Crystal record: RbKW2O6 (Fm-3m)

RbKW2O6 was built from NaWO3 (Pm-3m) by replacing Na by K, then replacing 50% of the K by Rb in an ordered pattern.

Our DFT code relaxed the cell in r2SCAN, with our DFT code's soft PAW datasets, plane waves to 500 eV, Gaussian smearing of 0.1 eV. A copy was also relaxed with PBEsol (our DFT code) and the machine-learned potential PET-OMAD-S.

Computing times, on virtual CPUs of a shared Intel Xeon (Granite Rapids) server
Method | k-points | One run
r2SCAN (our DFT code) | 7×7×7 | 34 s on 1 CPU
r2SCAN (VASP) | 7×7×7 | not given
PBEsol (our DFT code) | 7×7×7 | 18 s on 1 CPU
r2SCAN+rVV10 (VASP) | 7×7×7 | not given
PET-OMAD-S | n/a | under 1 s on 1 CPU
One run is the wall time to compute the 10-atom cell from scratch, at fixed geometry with those k-points, plus any analysis of its bands, orbitals and charges, which differs between methods.

A machine-learned potential finds that this structure, once disturbed, distorts and gains at least 10 meV per atom. The density of states is a broadened average over interpolated bands, and can be 20% or more from the value at the Fermi level itself. The k-mesh alone can make changes of about 3% in the density of states, so its trend here is hardly resolved.

Property | Method and value
Formation energy (eV/atom) | r2SCAN gives −2.273, PBEsol gives −2.182
Volume per atom (Å³) | r2SCAN gives 12.29, PBEsol gives 12.20, PET-OMAD-S gives 12.24
Bulk modulus (GPa) | PBEsol gives 219, PET-OMAD-S gives 207
Density of states within 0.4 eV of E_F (states/eV per atom) | r2SCAN gives 0.20, PBEsol gives 0.20
Shear modulus (GPa) | PBEsol gives 134, PET-OMAD-S gives 124
Debye temperature from elasticity (K) | PBEsol gives 588, PET-OMAD-S gives 564

It has no band gap in r2SCAN, and the states at the Fermi level are mainly W d.

At 0 K, PBEsol finds no imaginary vibration at the zone centre.

The crystal is cubic (Fm-3m). Its primitive cell in POSCAR format:
RbKW2O6
1.0
3.946 0 3.946
0 3.946 3.946
-3.946 0 3.946
O Rb K W
6 1 1 2
Direct
0.25 0 0.75
0.75 0 0.25
0.75 0.5 0.75
0.25 0.5 0.25
0.25 0 0.25
0.75 0 0.75
0.25 0.5 0.75
0.75 0.5 0.25
0 0 0
0.5 0 0.5